Relaxed structures: VSi2

In VSi2, every V atom was replaced by Ti or Mn. Each began in the structure of VSi2, and the atoms and the lattice relaxed within its symmetry.

VSi2 (P6422), relaxed in optPBE-vdW (VASP):
{"group": "P6_422", "cell": {"a": 4.595, "c": 6.384}, "sites": [["Si", "6i", 0.1627, 0.3254, 0], ["V", "3c", 0, 0.5, "1/3"]]}

VSi2 (P6422), relaxed in HSE06 (our DFT code):
{"group": "P6_422", "cell": {"a": 4.521, "c": 6.29}, "sites": [["Si", "6i", 0.1626, 0.3252, 0], ["V", "3c", 0, 0.5, "1/3"]]}

VSi2 (P6422), relaxed in HISS (our DFT code):
{"group": "P6_422", "cell": {"a": 4.49, "c": 6.254}, "sites": [["Si", "6i", 0.1627, 0.3254, 0], ["V", "3c", 0, 0.5, "1/3"]]}

TiSi2 (P6422), relaxed in LDA (VASP):
{"group": "P6_422", "cell": {"a": 4.66, "c": 6.508}, "sites": [["Si", "6i", 0.163, 0.326, 0], ["Ti", "3c", 0, 0.5, "1/3"]]}

TiSi2 (P6422), relaxed in HSE06 (our DFT code):
{"group": "P6_422", "cell": {"a": 4.698, "c": 6.539}, "sites": [["Si", "6i", 0.1617, 0.3235, 0], ["Ti", "3c", 0, 0.5, "1/3"]]}

MnSi2 (P6422), spin-polarized, relaxed in PBEsol (our DFT code):
{"group": "P6_422", "cell": {"a": 4.325, "c": 6.369}, "sites": [["Mn", "3c", 0, 0.5, "1/3"], ["Si", "6i", 0.1678, 0.3357, 0]]}

MnSi2 (P6422), spin-polarized, relaxed in LDA (VASP):
{"group": "P6_422", "cell": {"a": 4.303, "c": 6.325}, "sites": [["Mn", "3c", 0, 0.5, "1/3"], ["Si", "6i", 0.1682, 0.3364, 0]]}

MnSi2 (P6422), spin-polarized, relaxed in optPBE-vdW (VASP):
{"group": "P6_422", "cell": {"a": 4.391, "c": 6.444}, "sites": [["Mn", "3c", 0, 0.5, "1/3"], ["Si", "6i", 0.1675, 0.3351, 0]]}

MnSi2 (P6422), spin-polarized, relaxed in HISS (our DFT code) (doubtful):
{"group": "P6_422", "cell": {"a": 4.628, "c": 6.543}, "sites": [["Mn", "3c", 0, 0.5, "1/3"], ["Si", "6i", 0.1613, 0.3226, 0]]}

MnSi2 (P6422), held on the lattice of VSi2, spin-polarized, relaxed in r2SCAN (our DFT code):
{"group": "P6_422", "cell": {"a": 4.532, "c": 6.321}, "sites": [["Mn", "3c", 0, 0.5, "1/3"], ["Si", "6i", 0.1662, 0.3324, 0]]}

MnSi2 (P6422), held on the lattice of VSi2, spin-polarized, relaxed in PBEsol (our DFT code):
{"group": "P6_422", "cell": {"a": 4.524, "c": 6.317}, "sites": [["Mn", "3c", 0, 0.5, "1/3"], ["Si", "6i", 0.1681, 0.3362, 0]]}

MnSi2 (P6422), held on the lattice of VSi2, spin-polarized, relaxed in LDA (VASP):
{"group": "P6_422", "cell": {"a": 4.503, "c": 6.283}, "sites": [["Mn", "3c", 0, 0.5, "1/3"], ["Si", "6i", 0.1685, 0.337, 0]]}

MnSi2 (P6422), held on the lattice of VSi2, spin-polarized, relaxed in HSE06 (our DFT code) (doubtful):
{"group": "P6_422", "cell": {"a": 4.52, "c": 6.291}, "sites": [["Mn", "3c", 0, 0.5, "1/3"], ["Si", "6i", 0.1631, 0.3262, 0]]}
